Relaxed structures: NbSnS4

A uniaxial stress strained NbSnS4 along [010]. Positive strain is tensile. Indices refer to the conventional cell of the ordered crystal (P2/m). On the hexagonal axes of the simpler crystal in which Nb and Sn aren't told apart, [010] is of the type <11-20>. The atoms and the rest of the lattice relaxed, so that the only stress is the imposed one.

NbSnS4 (P2/m), -0.75% uniaxial strain along [010], relaxed in PBE+D3(BJ) (GPAW):
{"group": "P2/m", "cell": {"a": 5.594, "b": 3.471, "c": 6.456, "beta": 90.86}, "sites": [["Nb", "1a", 0, 0, 0], ["S", "2m", 0.2595, 0, 0.3128], ["S", "2n", 0.2584, 0.5, 0.8443], ["Sn", "1f", 0, 0.5, 0.5]]}

NbSnS4 (P2/m), -1.5% uniaxial strain along [010], relaxed in PBE+D3(BJ) (GPAW):
{"group": "P2/m", "cell": {"a": 5.607, "b": 3.445, "c": 6.464, "beta": 91.01}, "sites": [["Nb", "1a", 0, 0, 0], ["S", "2m", 0.2597, 0, 0.3132], ["S", "2n", 0.2589, 0.5, 0.8444], ["Sn", "1f", 0, 0.5, 0.5]]}

NbSnS4 (P2/m), -2.25% uniaxial strain along [010], relaxed in PBE+D3(BJ) (GPAW):
{"group": "P2/m", "cell": {"a": 5.619, "b": 3.419, "c": 6.473, "beta": 91.16}, "sites": [["Nb", "1a", 0, 0, 0], ["S", "2m", 0.2598, 0, 0.3136], ["S", "2n", 0.2594, 0.5, 0.8446], ["Sn", "1f", 0, 0.5, 0.5]]}

NbSnS4 (P2/m), -2.25% uniaxial strain along [010], other dimensions held, relaxed in PBE+D3(BJ) (GPAW):
{"group": "P2/m", "cell": {"a": 5.582, "b": 3.419, "c": 6.448, "beta": 90.7}, "sites": [["Nb", "1a", 0, 0, 0], ["S", "2m", 0.2617, 0, 0.3122], ["S", "2n", 0.2613, 0.5, 0.843], ["Sn", "1f", 0, 0.5, 0.5]]}
